Relaxed structures: AgF2

Sheets with different numbers of (100) layers were taken from layered AgF2, stacked as in the bulk. Each sheet stands free in vacuum, and its atoms and in-plane lattice relaxed.

A sheet of AgF2 (P21/c), 1 layer, relaxed in LDA (SIESTA):
6
Lattice="3.6686 0 0 0 5.8749 0 0 0 14.4466" pbc="T T F"
F 3.362 1.843 6.323
F 2.14 4.781 6.323
Ag 0 0 7.223
Ag 1.834 2.937 7.223
F 1.528 1.094 8.124
F 0.306 4.032 8.124

A sheet of AgF2 (P21/c), 2 layers, relaxed in LDA (SIESTA):
12
Lattice="3.8059 0 0 0 5.9114 0 0 0 17.4741" pbc="T T F"
F 3.467 1.665 6.157
F 2.241 4.62 6.157
Ag 1.935 2.76 7.034
Ag 3.774 5.716 7.034
F 1.528 0.896 7.882
F 0.375 3.852 7.882
F 2.278 2.797 9.592
F 3.431 5.753 9.592
Ag 1.871 0.933 10.44
Ag 0.032 3.889 10.44
F 0.338 2.029 11.317
F 1.565 4.984 11.317
